Relaxed structures: VSn2S2Se4

In VSn2S2Se4, every Sn atom was replaced by Ti, Zr or Hf. Each began in the structure of VSn2S2Se4, and the atoms and the lattice relaxed within its symmetry.

VTi2S2Se4 (C2/m), held on the lattice of VSn2S2Se4, spin-polarized, relaxed in PBE+D3(BJ) (VASP):
{"group": "C2/m", "cell": {"a": 19.658, "b": 3.609, "c": 5.7, "beta": 90.38}, "sites": [["S", "4i", 0.0501, 0.5, 0.2328], ["Se", "4i", 0.1072, 0, 0.7422], ["Se", "4i", 0.223, 0, 0.2398], ["Ti", "4i", 0.1535, 0.5, 0.0219], ["V", "2a", 0, 0, 0]]}
